Relaxed structures: TaNbCN

In TaNbCN, one Nb atom in 8 was replaced by W or Bi. All runs used one cell of 32 atoms, in which the atoms and the lattice relaxed.

TaNbCN (R-3m), relaxed in r2SCAN (VASP):
{"group": "R-3m", "cell": {"a": 3.147, "c": 30.944}, "sites": [["C", "6c", 0, 0, 0.2492], ["N", "3a", 0, 0, 0], ["N", "3b", 0, 0, 0.5], ["Nb", "6c", 0, 0, 0.3783], ["Ta", "6c", 0, 0, 0.1213]]}

W substituting for Nb in TaNbCN (R-3m), 1 in 8, relaxed in r2SCAN (VASP):
{"group": "R3m", "cell": {"a": 6.294, "c": 30.837}, "sites": [["C", "3a", 0, 0, 0.2507], ["C", "3a", 0, 0, 0.7489], ["C", "9b", 0.1675, 0.335, 0.5841], ["C", "9b", 0.1686, 0.3372, 0.0832], ["N", "3a", 0, 0, 0.0003], ["N", "3a", 0, 0, 0.5], ["N", "9b", 0, 0.5, 0.0003], ["N", "9b", 0.1712, 0.3424, 0.8325], ["Nb", "3a", 0, 0, 0.8784], ["Nb", "9b", 0.0008, 0.5004, 0.8782], ["Nb", "9b", 0.1699, 0.3397, 0.456], ["Ta", "3a", 0, 0, 0.3791], ["Ta", "3a", 0, 0, 0.6209], ["Ta", "9b", 0.0003, 0.5002, 0.3791], ["Ta", "9b", 0.1674, 0.3348, 0.9547], ["W", "3a", 0, 0, 0.1175]]}

W substituting for Nb in TaNbCN (R-3m), 1 in 8, relaxed in PBEsol (VASP):
{"group": "R3m", "cell": {"a": 6.256, "c": 30.605}, "sites": [["C", "3a", 0, 0, 0.2505], ["C", "3a", 0, 0, 0.7497], ["C", "9b", 0.0021, 0.5011, 0.7496], ["C", "9b", 0.0026, 0.5013, 0.2499], ["N", "3a", 0, 0, 0.4999], ["N", "3a", 0, 0, 0.9998], ["N", "9b", 0.0004, 0.5002, 0.9997], ["N", "9b", 0.0102, 0.5051, 0.5008], ["Nb", "3a", 0, 0, 0.1223], ["Nb", "9b", 0.0037, 0.5018, 0.8771], ["Nb", "9b", 0.1667, 0.3335, 0.4554], ["Ta", "3a", 0, 0, 0.3787], ["Ta", "3a", 0, 0, 0.6213], ["Ta", "9b", 0.0011, 0.5005, 0.3783], ["Ta", "9b", 0.1668, 0.3335, 0.9547], ["W", "3a", 0, 0, 0.8817]]}

Bi substituting for Nb in TaNbCN (R-3m), 1 in 8, relaxed in r2SCAN (VASP):
{"group": "R3m", "cell": {"a": 6.351, "c": 31.25}, "sites": [["Bi", "3a", 0, 0, 0.6305], ["C", "3a", 0, 0, 0.2487], ["C", "3a", 0, 0, 0.7501], ["C", "9b", 0.0041, 0.502, 0.2468], ["C", "9b", 0.1688, 0.3375, 0.0857], ["N", "3a", 0, 0, 0.4996], ["N", "3a", 0, 0, 0.9989], ["N", "9b", 0.027, 0.5135, 0.003], ["N", "9b", 0.1677, 0.3353, 0.8323], ["Nb", "3a", 0, 0, 0.3779], ["Nb", "9b", 0.0063, 0.5031, 0.6192], ["Nb", "9b", 0.1751, 0.3502, 0.7132], ["Ta", "3a", 0, 0, 0.1214], ["Ta", "3a", 0, 0, 0.876], ["Ta", "9b", 0.0034, 0.5017, 0.8769], ["Ta", "9b", 0.1668, 0.3337, 0.4552]]}

Bi substituting for Nb in TaNbCN (R-3m), 1 in 8, relaxed in PBEsol (VASP):
{"group": "R3m", "cell": {"a": 6.309, "c": 31.004}, "sites": [["Bi", "3a", 0, 0, 0.8705], ["C", "3a", 0, 0, 0.2509], ["C", "3a", 0, 0, 0.7504], ["C", "9b", 0.0023, 0.5011, 0.7479], ["C", "9b", 0.1676, 0.3353, 0.5863], ["N", "3a", 0, 0, 0.0003], ["N", "3a", 0, 0, 0.5011], ["N", "9b", 0.002, 0.501, 0.0011], ["N", "9b", 0.1803, 0.3605, 0.8303], ["Nb", "3a", 0, 0, 0.1213], ["Nb", "9b", 0.0147, 0.5073, 0.1208], ["Nb", "9b", 0.1684, 0.3369, 0.2133], ["Ta", "3a", 0, 0, 0.3781], ["Ta", "3a", 0, 0, 0.6248], ["Ta", "9b", 0.002, 0.501, 0.3777], ["Ta", "9b", 0.1694, 0.3387, 0.9569]]}
